Relaxed structures: HgZn2SeTe2

In HgZn2SeTe2, every Zn atom was replaced by Mg, Mn or Cd. Each began in the structure of HgZn2SeTe2, and the atoms and the lattice relaxed within its symmetry.

HgCd2SeTe2 (P3m1), held on the lattice of HgZn2SeTe2, relaxed in PBEsol (VASP):
{"group": "P3m1", "cell": {"a": 4.293, "c": 10.592}, "sites": [["Cd", "1a", 0, 0, 0.5158], ["Cd", "1b", "1/3", "2/3", 0.8167], ["Hg", "1c", "2/3", "1/3", 0.1691], ["Se", "1a", 0, 0, 0.7551], ["Te", "1b", "1/3", "2/3", 0.0715], ["Te", "1c", "2/3", "1/3", 0.4218]]}
